Relaxed structures: CaSO4

One point defect at a time was put into CaSO4: S vacancy; Ca vacancy; O interstitial. The perfect cell has 24 atoms. Its lattice was held, and the atoms relaxed.

A neutral S vacancy in CaSO4 (I41/a), 24-atom cell, spin-polarized, relaxed in r2SCAN:
23
Lattice="-2.4276 -2.4276 -5.8019 2.4276 2.4276 -5.8019 4.8552 -4.8552 0" pbc="T T T"
O 3.548 -4.356 -9.593
O 1.96 -1.201 -8.868
Ca -0.003 -2.431 -8.596
O 3 -1.35 -8.075
O 2.952 -5.946 -7.914
O 1.896 -3.772 -7.914
O 4.486 -3.806 -6.672
O 0.633 -1.205 -6.592
Ca 2.636 -2.436 -5.999
Ca 7.068 -2.427 -5.999
S -0.055 -4.766 -5.817
S 0.048 -0.097 -5.817
O 3.698 -5.463 -5.117
O 1.15 -4.255 -5.117
O 3.739 -0.429 -4.923
O 1.11 0.422 -4.923
O 3.728 -2.934 -3.792
Ca 2.424 -4.859 -3.122
O 0.461 -1.235 -3.067
S 4.852 -2.431 -2.952
O -0.58 -1.085 -2.273
O 2.79 -3.484 -0.87
O 1.787 -1.23 -0.791

A neutral S vacancy in CaSO4 (I41/a), 24-atom cell, spin-polarized, relaxed in PBEsol:
23
Lattice="-2.4209 -2.4209 -5.7887 2.4209 2.4209 -5.7887 4.8419 -4.8419 0" pbc="T T T"
O 3.549 -4.343 -9.578
O 1.883 -1.169 -8.806
Ca -0.003 -2.425 -8.584
O 2.984 -1.268 -8.1
O 2.94 -5.943 -7.89
O 1.895 -3.748 -7.89
O 4.481 -3.796 -6.673
O 0.645 -1.223 -6.562
Ca 2.651 -2.42 -6.011
Ca 7.026 -2.429 -6.011
S -0.063 -4.75 -5.797
S 0.056 -0.1 -5.797
O 3.689 -5.449 -5.088
O 1.146 -4.242 -5.088
O 3.714 -0.448 -4.909
O 1.122 0.44 -4.909
O 3.707 -2.927 -3.789
Ca 2.418 -4.846 -3.104
O 0.531 -1.26 -3.017
S 4.839 -2.425 -2.948
O -0.57 -1.161 -2.311
O 2.775 -3.474 -0.884
O 1.769 -1.206 -0.773

A neutral S vacancy in CaSO4 (I41/a), 24-atom cell, spin-polarized, relaxed in r2SCAN+D3(BJ):
23
Lattice="-2.4193 -2.4193 -5.7622 2.4193 2.4193 -5.7622 4.8386 -4.8386 0" pbc="T T T"
O 3.541 -4.342 -9.53
O 1.944 -1.188 -8.818
Ca -0.003 -2.423 -8.544
O 2.983 -1.331 -8.024
O 2.942 -5.93 -7.853
O 1.89 -3.755 -7.853
O 4.469 -3.789 -6.634
O 0.631 -1.203 -6.55
Ca 2.62 -2.425 -5.95
Ca 7.05 -2.421 -5.95
S -0.053 -4.752 -5.778
S 0.046 -0.094 -5.778
O 3.682 -5.441 -5.077
O 1.15 -4.243 -5.077
O 3.723 -0.433 -4.888
O 1.109 0.426 -4.888
O 3.71 -2.923 -3.767
Ca 2.416 -4.842 -3.084
O 0.469 -1.239 -3.056
S 4.835 -2.423 -2.93
O -0.571 -1.096 -2.262
O 2.782 -3.477 -0.872
O 1.782 -1.223 -0.788

A neutral Ca vacancy in CaSO4 (I41/a), 24-atom cell, spin-polarized, relaxed in r2SCAN:
23
Lattice="-2.4276 -2.4276 -5.8019 2.4276 2.4276 -5.8019 4.8552 -4.8552 0" pbc="T T T"
O 1.321 -0.496 -9.578
O 3.568 -4.386 -9.471
S 2.428 -4.855 -8.658
Ca 4.855 -2.428 -8.685
O 2.951 -1.104 -7.9
O 1.905 1.104 -7.9
O 2.871 -5.992 -7.832
O 1.984 -3.719 -7.832
O 4.23 -3.634 -6.586
O 0.384 -1.033 -6.645
S 0.08 -4.928 -5.801
S 4.775 -4.783 -5.801
Ca -2.246 -2.549 -5.827
Ca 2.246 -2.306 -5.827
O 3.789 -0.59 -5.041
O 1.066 0.59 -5.041
O 3.68 -5.295 -4.947
O 1.175 -4.415 -4.947
O 1.106 -1.932 -3.776
O 3.715 -2.897 -3.669
S 0 -2.428 -2.948
O 3.052 -3.648 -0.785
O 2.043 -1.395 -0.844

A neutral Ca vacancy in CaSO4 (I41/a), 24-atom cell, spin-polarized, relaxed in PBEsol:
23
Lattice="-2.4209 -2.4209 -5.7887 2.4209 2.4209 -5.7887 4.8419 -4.8419 0" pbc="T T T"
O 1.307 -0.491 -9.568
O 3.563 -4.359 -9.451
Ca 4.842 -2.421 -8.664
S 2.421 -4.842 -8.631
O 2.943 -1.111 -7.88
O 1.899 1.111 -7.88
O 2.879 -5.981 -7.805
O 1.963 -3.703 -7.805
O 4.218 -3.618 -6.582
O 0.4 -1.038 -6.631
S 4.774 -4.762 -5.787
Ca -2.248 -2.534 -5.817
Ca 2.248 -2.308 -5.817
S 4.91 -0.08 -5.787
O 3.761 -0.599 -5.02
O 1.08 0.599 -5.02
O 3.668 -5.283 -4.933
O 1.174 -4.401 -4.933
O 1.114 -1.93 -3.78
O 3.7 -2.904 -3.663
S 0 -2.421 -2.945
O 3.045 -3.645 -0.794
O 2.021 -1.383 -0.842

A neutral Ca vacancy in CaSO4 (I41/a), 24-atom cell, spin-polarized, relaxed in r2SCAN+D3(BJ):
23
Lattice="-2.4193 -2.4193 -5.7622 2.4193 2.4193 -5.7622 4.8386 -4.8386 0" pbc="T T T"
O 1.314 -0.502 -9.507
O 3.56 -4.37 -9.422
S 2.419 -4.839 -8.609
Ca 4.839 -2.419 -8.624
O 2.862 -5.976 -7.786
O 1.977 -3.701 -7.786
O 2.946 -1.101 -7.834
O 1.893 1.101 -7.834
O 0.383 -1.039 -6.611
O 4.217 -3.623 -6.542
S 0.08 -4.901 -5.763
S 4.758 -4.776 -5.763
Ca -2.247 -2.541 -5.781
Ca 2.247 -2.297 -5.781
O 3.773 -0.573 -4.997
O 1.066 0.573 -4.997
O 3.662 -5.29 -4.912
O 1.176 -4.387 -4.912
O 3.698 -2.887 -3.66
O 1.105 -1.917 -3.744
S 0 -2.419 -2.921
O 3.04 -3.634 -0.779
O 2.036 -1.381 -0.849

A neutral O interstitial in CaSO4 (I41/a), 24-atom cell, relaxed in r2SCAN:
25
Lattice="-2.4276 -2.4276 -5.8019 2.4276 2.4276 -5.8019 4.8552 -4.8552 0" pbc="T T T"
Ca 0.144 -0.133 -11.576
O 3.645 -4.146 -9.628
O 1.419 -0.724 -9.583
S 2.488 -4.588 -8.862
S 2.509 -0.199 -8.721
O 1.932 -3.545 -8.019
O 3.135 -1.299 -7.956
O 3.152 -5.606 -7.854
O 1.865 0.741 -7.798
O 4.389 -3.754 -6.571
O 0.522 -1.183 -6.559
S 0.125 -4.869 -5.883
Ca 2.476 -2.401 -5.853
S 0.047 -0.03 -5.759
O 1.205 -4.275 -5.075
O 3.854 -0.567 -5.087
O 1.192 0.489 -4.967
O 3.795 -5.385 -4.913
O 3.882 -2.873 -3.789
O 1.142 -1.97 -3.717
Ca 2.371 -0.046 -2.932
Ca 2.752 -4.853 -2.824
O 5.094 -4.545 -2.216
O 3.14 -3.549 -0.865
O 1.988 -1.381 -0.941

A neutral O interstitial in CaSO4 (I41/a), 24-atom cell, relaxed in PBEsol:
25
Lattice="-2.4209 -2.4209 -5.7887 2.4209 2.4209 -5.7887 4.8419 -4.8419 0" pbc="T T T"
Ca 0.142 -0.134 -11.547
O 3.645 -4.112 -9.612
O 1.406 -0.73 -9.565
S 2.481 -4.571 -8.85
S 2.502 -0.199 -8.702
O 1.912 -3.536 -7.993
O 3.168 -5.604 -7.851
O 3.133 -1.301 -7.93
O 1.851 0.747 -7.775
O 4.368 -3.739 -6.563
O 0.532 -1.188 -6.546
S 0.123 -4.854 -5.867
Ca 2.471 -2.394 -5.842
S 0.047 -0.03 -5.745
O 1.207 -4.247 -5.061
O 3.838 -0.576 -5.065
O 3.776 -5.379 -4.897
O 1.193 0.499 -4.946
O 3.869 -2.878 -3.793
O 1.147 -1.959 -3.715
Ca 2.354 -0.047 -2.922
Ca 2.755 -4.836 -2.812
O 5.075 -4.54 -2.202
O 3.142 -3.543 -0.866
O 1.966 -1.372 -0.943

A neutral O interstitial in CaSO4 (I41/a), 24-atom cell, relaxed in r2SCAN+D3(BJ):
25
Lattice="-2.4193 -2.4193 -5.7622 2.4193 2.4193 -5.7622 4.8386 -4.8386 0" pbc="T T T"
Ca 0.141 -0.133 -11.5
O 3.636 -4.138 -9.568
O 1.413 -0.717 -9.521
S 2.477 -4.573 -8.801
S 2.504 -0.195 -8.66
O 1.925 -3.528 -7.961
O 3.129 -1.295 -7.898
O 3.136 -5.589 -7.792
O 1.86 0.739 -7.733
O 4.37 -3.738 -6.536
O 0.521 -1.184 -6.524
S 0.126 -4.852 -5.837
Ca 2.467 -2.392 -5.809
S 0.046 -0.031 -5.725
O 1.206 -4.26 -5.029
O 3.837 -0.563 -5.043
O 3.779 -5.37 -4.881
O 1.189 0.489 -4.934
O 3.862 -2.865 -3.767
O 1.143 -1.957 -3.695
Ca 2.37 -0.039 -2.914
Ca 2.736 -4.84 -2.809
O 5.075 -4.533 -2.209
O 3.131 -3.541 -0.857
O 1.985 -1.373 -0.935
